Relaxed structures from a DFT study of β-Ga2O3 (C2/m) with W on 8.33% of the Ga sites (3.2×10²¹ cm⁻³); periodic array of neutral dopants, site beside 6 O, at the undoped r2SCAN lattice

They can include metastable forms, forms that only their symmetry keeps from distorting, and reference structures, such as a clean host or a free molecule. Many lattices were held, and may come from another functional.

A doped cell (11 Ga, 18 O and 1 W atoms, net moment 3 μB), relaxed in r2SCAN on the undoped crystal's lattice:
30
Lattice="-1.3886 0 5.6408 6.1282 4.5596 0.0024 -6.1282 4.5596 -0.0024" pbc="T T T"
O 1.956 3.04 0.301
O -4.095 4.551 0.332
O 2.033 6.088 0.334
Ga -2.194 1.561 1.033
Ga -2.194 4.518 1.033
W -2.206 7.599 1.024
O -0.288 1.51 1.394
O -0.288 4.57 1.394
O -0.193 7.599 1.454
Ga 0.687 3.04 1.672
Ga -5.366 4.579 1.677
Ga 0.763 6.06 1.679
O -2.58 3.04 2.207
O 3.508 4.672 2.234
O -2.62 5.967 2.231
O 1.214 3.04 3.434
O -4.947 4.553 3.453
O 1.181 6.086 3.456
Ga -2.096 3.04 3.974
Ga 4.034 4.583 3.98
Ga -2.095 6.056 3.978
O -1.09 1.53 4.261
O -1.09 4.55 4.261
O -1.135 7.599 4.267
Ga 0.8 1.507 4.575
Ga 0.8 4.572 4.575
Ga 0.791 7.599 4.597
O -3.416 3.04 5.29
O 2.695 4.641 5.276
O -3.434 5.998 5.274

A doped cell (11 Ga, 18 O and 1 W atoms, net moment 1.2 μB), relaxed in r2SCAN on the undoped crystal's lattice:
30
Lattice="-1.3886 0 5.6408 6.1282 4.5596 0.0024 -6.1282 4.5596 -0.0024" pbc="T T T"
O 1.988 3.04 0.308
O -4.097 4.549 0.33
O 2.031 6.091 0.333
Ga -2.19 1.568 1.032
Ga -2.19 4.511 1.032
W -2.2 7.599 1.034
O -0.28 1.517 1.393
O -0.28 4.562 1.393
O -0.216 7.599 1.444
Ga 0.704 3.04 1.679
Ga -5.368 4.582 1.674
Ga 0.76 6.057 1.676
O -2.584 3.04 2.208
O 3.532 4.666 2.23
O -2.597 5.973 2.228
O 1.225 3.04 3.443
O -4.94 4.551 3.447
O 1.188 6.088 3.45
Ga -2.093 3.04 3.973
Ga 4.033 4.581 3.989
Ga -2.095 6.058 3.987
O -1.087 1.529 4.263
O -1.087 4.55 4.263
O -1.129 7.599 4.267
Ga 0.803 1.501 4.573
Ga 0.803 4.578 4.573
Ga 0.798 7.599 4.595
O -3.415 3.04 5.287
O 2.696 4.645 5.292
O -3.432 5.994 5.289
